Crystal record: Rb4AlGa3O8 (P-4m2)

This crystal was built from CsAlO2 (Fd-3m) by replacing Cs by Rb, then replacing 75% of the Al by Ga in an ordered pattern.

How was it computed?
PBEsol: plane-wave DFT (VASP), gave the structure
SevenNet-0+D3(BJ): machine-learned potential, relaxed for itself

Computing times, on virtual CPUs of a shared server
Method | k-points | One run
PBEsol (VASP) | 4×4×3 | 5.8 min on 1 CPU
SevenNet-0+D3(BJ) | n/a | under 1 s on 1 CPU
One run is the wall time to compute the 16-atom cell from scratch, at fixed geometry with those k-points, plus any analysis of its bands, orbitals and charges, which differs between methods.

A machine-learned potential finds that this structure, once disturbed, distorts and gains at least 74 meV per atom.

Where are the atoms?
The crystal is tetragonal, P-4m2 (No. 115), with a = 5.840 Å, c = 8.294 Å. Its sites are O 4k (1/2, 0.255, 0.381), 4j (0.249, 0, 0.129); Ga 2g (1/2, 0, 0.257), 1a (0, 0, 0); Al 1c (1/2, 1/2, 1/2); Rb 1d (0, 0, 1/2), 1b (1/2, 1/2, 0), 2g (0, 1/2, 0.254).

What is known of its stability?
At 0 K, SevenNet-0+D3(BJ) finds it unstable, with imaginary vibration at the zone centre (down to 182i cm⁻¹).

What does the calculation predict?
Property | Method and value
Band gap (eV) | PBEsol gives 2.79
Formation energy (eV/atom) | PBEsol gives −1.976, SevenNet-0+D3(BJ) gives −2.015
Volume per atom (Å³) | PBEsol gives 17.68, SevenNet-0+D3(BJ) gives 17.94
Harmonic-mean electron mass (m_e) | PBEsol gives 0.344

In PBEsol the gap is nearly direct in this ordered cell; the valence edge is mainly O p; the conduction edge is mainly O s and Rb s.